Relaxed structures: Ti2Rh8Zn3InGa2

In Ti2Rh8Zn3InGa2, every Rh atom was replaced by Co, Ru or Pt. Each began in the structure of Ti2Rh8Zn3InGa2, and the atoms and the lattice relaxed within its symmetry.

Ti2Co8Zn3InGa2 (I4/mmm), relaxed in PBEsol (VASP):
{"group": "I4/mmm", "cell": {"a": 5.723, "c": 11.671}, "sites": [["Co", "16m", 0.2431, 0.2431, 0.3741], ["Ga", "4c", 0, 0.5, 0], ["In", "2a", 0, 0, 0], ["Ti", "4e", 0, 0, 0.2497], ["Zn", "2b", 0, 0, 0.5], ["Zn", "4d", 0, 0.5, 0.25]]}

Ti2Ru8Zn3InGa2 (I4/mmm), relaxed in PBEsol (VASP):
{"group": "I4/mmm", "cell": {"a": 6.045, "c": 12.127}, "sites": [["Ga", "4c", 0, 0.5, 0], ["In", "2a", 0, 0, 0], ["Ru", "16m", 0.2426, 0.2426, 0.3744], ["Ti", "4e", 0, 0, 0.2469], ["Zn", "2b", 0, 0, 0.5], ["Zn", "4d", 0, 0.5, 0.25]]}

Ti2Pt8Zn3InGa2 (I4/mmm), relaxed in PBEsol (VASP):
{"group": "I4/mmm", "cell": {"a": 5.613, "c": 15.069}, "sites": [["Ga", "4c", 0, 0.5, 0], ["In", "2a", 0, 0, 0], ["Pt", "16m", 0.2471, 0.2471, 0.3714], ["Ti", "4e", 0, 0, 0.2482], ["Zn", "2b", 0, 0, 0.5], ["Zn", "4d", 0, 0.5, 0.25]]}

Ti2Co8Zn3InGa2 (I4/mmm), held on the lattice of Ti2Rh8Zn3InGa2, relaxed in r2SCAN (VASP):
{"group": "I4/mmm", "cell": {"a": 6.051, "c": 12.279}, "sites": [["Co", "16m", 0.2428, 0.2428, 0.3737], ["Ga", "4c", 0, 0.5, 0], ["In", "2a", 0, 0, 0], ["Ti", "4e", 0, 0, 0.2515], ["Zn", "2b", 0, 0, 0.5], ["Zn", "4d", 0, 0.5, 0.25]]}

Ti2Co8Zn3InGa2 (I4/mmm), held on the lattice of Ti2Rh8Zn3InGa2, relaxed in PBEsol (VASP):
{"group": "I4/mmm", "cell": {"a": 6.016, "c": 12.222}, "sites": [["Co", "16m", 0.2423, 0.2423, 0.3737], ["Ga", "4c", 0, 0.5, 0], ["In", "2a", 0, 0, 0], ["Ti", "4e", 0, 0, 0.2513], ["Zn", "2b", 0, 0, 0.5], ["Zn", "4d", 0, 0.5, 0.25]]}
